Relaxed structures: AgInBi

Films of AgInBi with (110) faces were cut to different thicknesses. Each has the bulk's composition, and bare surfaces. The in-plane lattice was held at the bulk's, and all atoms relaxed.

AgInBi (F-43m), relaxed in PBEsol:
{"group": "F-43m", "cell": {"a": 6.789}, "sites": [["Ag", "4a", 0, 0, 0], ["Bi", "4d", 0.25, 0.25, 0.75], ["In", "4c", 0.25, 0.25, 0.25]]}

AgInBi (F-43m), relaxed in r2SCAN+SOC:
{"group": "F-43m", "cell": {"a": 6.891}, "sites": [["Ag", "4a", 0, 0, 0], ["Bi", "4d", 0.25, 0.25, 0.75], ["In", "4c", 0.25, 0.25, 0.25]]}

The (110) surface of AgInBi (F-43m), 4.8 Å film, relaxed in r2SCAN:
6
Lattice="6.8582 0 0 0 4.8495 0 0 0 15.4002" pbc="T T F"
Bi 1.709 0 6.403
In 5.145 0 6.501
Ag 3.433 2.425 6.621
Ag 0.004 0 8.78
In 1.716 2.425 8.9
Bi 5.138 2.425 8.997

The (110) surface of AgInBi (F-43m), 4.8 Å film, relaxed in PBEsol:
6
Lattice="6.7887 0 0 0 4.8003 0 0 0 15.4002" pbc="T T F"
Bi 1.695 0 6.412
In 5.089 0 6.499
Ag 3.399 2.4 6.629
Ag 0.004 0 8.771
In 1.695 2.4 8.901
Bi 5.089 2.4 8.988

The (110) surface of AgInBi (F-43m), 4.8 Å film, relaxed in r2SCAN+SOC:
6
Lattice="6.8904 0 0 0 4.8722 0 0 0 15.4002" pbc="T T F"
Bi 1.776 0 6.28
In 5.062 0 6.638
Ag 3.498 2.436 6.709
Ag 0.053 0 8.691
In 1.617 2.436 8.762
Bi 5.221 2.436 9.12

The (110) surface of AgInBi (F-43m), 7.2 Å film, relaxed in r2SCAN:
9
Lattice="6.8582 0 0 0 4.8495 0 0 0 17.8004" pbc="T T F"
Bi 1.708 0 6.321
In 5.123 0 6.512
Ag 3.349 2.425 6.713
Ag 0.183 0 8.9
In 1.608 2.425 8.9
Bi 5.282 2.425 8.9
Ag 3.349 2.425 11.088
In 5.123 0 11.289
Bi 1.708 0 11.479

The (110) surface of AgInBi (F-43m), 7.2 Å film, relaxed in PBEsol:
9
Lattice="6.7887 0 0 0 4.8003 0 0 0 17.8004" pbc="T T F"
Bi 1.683 0 6.354
In 5.065 0 6.538
Ag 3.328 2.4 6.71
Ag 0.165 0 8.9
In 1.621 2.4 8.9
Bi 5.216 2.4 8.9
Ag 3.328 2.4 11.091
In 5.065 0 11.262
Bi 1.683 0 11.447

The (110) surface of AgInBi (F-43m), 7.2 Å film, relaxed in r2SCAN+SOC:
9
Lattice="6.8904 0 0 0 4.8722 0 0 0 17.8004" pbc="T T F"
Bi 1.715 0 6.372
In 5.128 0 6.456
Ag 3.402 2.436 6.685
Ag 0.119 0 8.9
In 1.66 2.436 8.9
Bi 5.291 2.436 8.9
Ag 3.402 2.436 11.116
In 5.128 0 11.345
Bi 1.715 0 11.428

The (110) surface of AgInBi (F-43m), 9.6 Å film, relaxed in r2SCAN:
12
Lattice="6.8582 0 0 0 4.8495 0 0 0 20.2006" pbc="T T F"
Bi 1.623 0 6.463
In 5.129 0 6.468
Ag 3.322 2.425 6.584
Bi 5.264 2.425 8.779
In 1.706 2.425 8.903
Ag 0.101 0 9.02
Ag 3.53 2.425 11.181
In 5.135 0 11.298
Bi 1.835 0 11.421
Ag 6.751 0 13.616
In 1.7 2.425 13.732
Bi 5.052 2.425 13.737

The (110) surface of AgInBi (F-43m), 9.6 Å film, relaxed in PBEsol:
12
Lattice="6.7887 0 0 0 4.8003 0 0 0 20.2006" pbc="T T F"
Bi 1.608 0 6.473
In 5.053 0 6.503
Ag 3.291 2.4 6.618
Bi 5.202 2.4 8.805
In 1.711 2.4 8.937
Ag 0.107 0 8.99
Ag 3.501 2.4 11.211
In 5.106 0 11.263
Bi 1.807 0 11.395
Ag 6.685 0 13.583
In 1.659 2.4 13.697
Bi 5.002 2.4 13.728

The (110) surface of AgInBi (F-43m), 9.6 Å film, relaxed in r2SCAN+SOC:
12
Lattice="6.8904 0 0 0 4.8722 0 0 0 20.2006" pbc="T T F"
Bi 1.65 0 6.437
In 5.126 0 6.464
Ag 3.385 2.436 6.575
Bi 5.27 2.436 8.828
In 1.724 2.436 8.871
Ag 0.072 0 8.974
Ag 3.517 2.436 11.226
In 5.17 0 11.329
Bi 1.824 0 11.372
Ag 6.83 0 13.625
In 1.681 2.436 13.737
Bi 5.095 2.436 13.763

The (110) surface of AgInBi (F-43m), 12.0 Å film, relaxed in r2SCAN:
15
Lattice="6.8582 0 0 0 4.8495 0 0 0 22.6008" pbc="T T F"
Bi 1.623 0 6.314
In 5.084 0 6.442
Ag 3.311 2.425 6.605
Ag 0.097 0 8.832
Bi 5.203 2.425 8.826
In 1.697 2.425 8.901
Bi 1.781 0 11.3
In 5.243 0 11.3
Ag 3.523 2.425 11.3
In 1.697 2.425 13.7
Ag 0.097 0 13.769
Bi 5.203 2.425 13.775
Ag 3.311 2.425 15.996
In 5.084 0 16.158
Bi 1.623 0 16.287

The (110) surface of AgInBi (F-43m), 12.0 Å film, relaxed in PBEsol:
15
Lattice="6.7887 0 0 0 4.8003 0 0 0 22.6008" pbc="T T F"
Bi 1.601 0 6.376
In 5.025 0 6.492
Ag 3.286 2.4 6.64
Ag 0.089 0 8.872
In 1.691 2.4 8.932
Bi 5.15 2.4 8.853
Bi 1.771 0 11.3
In 5.184 0 11.3
Ag 3.488 2.4 11.3
Ag 0.089 0 13.729
In 1.691 2.4 13.669
Bi 5.15 2.4 13.748
Ag 3.286 2.4 15.96
In 5.025 0 16.109
Bi 1.601 0 16.225

The (110) surface of AgInBi (F-43m), 12.0 Å film, relaxed in r2SCAN+SOC:
15
Lattice="6.8904 0 0 0 4.8722 0 0 0 22.6008" pbc="T T F"
Bi 1.657 0 6.35
In 5.107 0 6.421
Ag 3.402 2.436 6.588
Ag 0.065 0 8.838
In 1.712 2.436 8.853
Bi 5.226 2.436 8.868
Bi 1.757 0 11.3
In 5.225 0 11.3
Ag 3.468 2.436 11.3
In 1.712 2.436 13.747
Bi 5.226 2.436 13.733
Ag 0.065 0 13.762
Ag 3.402 2.436 16.012
In 5.107 0 16.18
Bi 1.657 0 16.251
